Relaxed structures: ZrPtS2Se2

In ZrPtS2Se2, one Se atom in 16 (next to 3 Zr) was replaced by P or Sb. All runs used one cell of 48 atoms, in which the atoms and the lattice relaxed.

ZrPtS2Se2 (P-3m1), relaxed in PBE+D3(BJ):
{"group": "P-3m1", "cell": {"a": 3.66, "c": 21.717}, "sites": [["Pt", "2c", 0, 0, 0.2417], ["S", "2d", "1/3", "2/3", 0.1869], ["S", "2d", "1/3", "2/3", 0.9332], ["Se", "2d", "1/3", "2/3", 0.4245], ["Se", "2d", "1/3", "2/3", 0.6977], ["Zr", "1a", 0, 0, 0], ["Zr", "1b", 0, 0, 0.5]]}

P substituting for Se (next to 3 Zr) in ZrPtS2Se2 (P-3m1), 1 in 16, relaxed in PBE+D3(BJ):
{"group": "P3m1", "cell": {"a": 7.321, "c": 21.488}, "sites": [["P", "1a", 0, 0, 0.4274], ["Pt", "1c", "2/3", "1/3", 0.2453], ["Pt", "1c", "2/3", "1/3", 0.7562], ["Pt", "3d", 0.1665, 0.3331, 0.2444], ["Pt", "3d", 0.1667, 0.3334, 0.7563], ["S", "1a", 0, 0, 0.1891], ["S", "1a", 0, 0, 0.9329], ["S", "1b", "1/3", "2/3", 0.068], ["S", "1b", "1/3", "2/3", 0.8115], ["S", "3d", 0.0001, 0.5, 0.9329], ["S", "3d", 0.3334, 0.1667, 0.0679], ["S", "3d", 0.3335, 0.1667, 0.8116], ["S", "3d", 0.5005, 0.001, 0.1895], ["Se", "1a", 0, 0, 0.6952], ["Se", "1b", "1/3", "2/3", 0.3051], ["Se", "1b", "1/3", "2/3", 0.5734], ["Se", "3d", 0.0002, 0.5001, 0.695], ["Se", "3d", 0.3307, 0.1653, 0.3062], ["Se", "3d", 0.3353, 0.1676, 0.575], ["Se", "3d", 0.5006, 0.0012, 0.4225], ["Zr", "1c", "2/3", "1/3", 0.0004], ["Zr", "1c", "2/3", "1/3", 0.4985], ["Zr", "3d", 0.163, 0.326, 0.4974], ["Zr", "3d", 0.1667, 0.3333, 0.0005]]}

Sb substituting for Se (next to 3 Zr) in ZrPtS2Se2 (P-3m1), 1 in 16, relaxed in PBE+D3(BJ):
{"group": "P3m1", "cell": {"a": 7.316, "c": 21.706}, "sites": [["Pt", "1c", "2/3", "1/3", 0.2414], ["Pt", "1c", "2/3", "1/3", 0.7582], ["Pt", "3d", 0.1666, 0.3333, 0.7581], ["Pt", "3d", 0.1668, 0.3336, 0.2428], ["S", "1a", 0, 0, 0.1878], ["S", "1a", 0, 0, 0.9335], ["S", "1b", "1/3", "2/3", 0.0671], ["S", "1b", "1/3", "2/3", 0.8129], ["S", "3d", 0.0023, 0.5011, 0.1877], ["S", "3d", 0.3331, 0.1665, 0.0673], ["S", "3d", 0.3333, "1/6", 0.8129], ["S", "3d", 0.5002, 0.0003, 0.9335], ["Sb", "1a", 0, 0, 0.4095], ["Se", "1a", 0, 0, 0.6975], ["Se", "1b", "1/3", "2/3", 0.3036], ["Se", "1b", "1/3", "2/3", 0.5768], ["Se", "3d", 0.3328, 0.1664, 0.5754], ["Se", "3d", 0.3331, 0.1665, 0.3034], ["Se", "3d", 0.5001, 0.0002, 0.6974], ["Se", "3d", 0.5007, 0.0014, 0.424], ["Zr", "1c", "2/3", "1/3", 0.0006], ["Zr", "1c", "2/3", "1/3", 0.5001], ["Zr", "3d", 0.1667, 0.3335, 0.0003], ["Zr", "3d", 0.169, 0.3379, 0.5009]]}
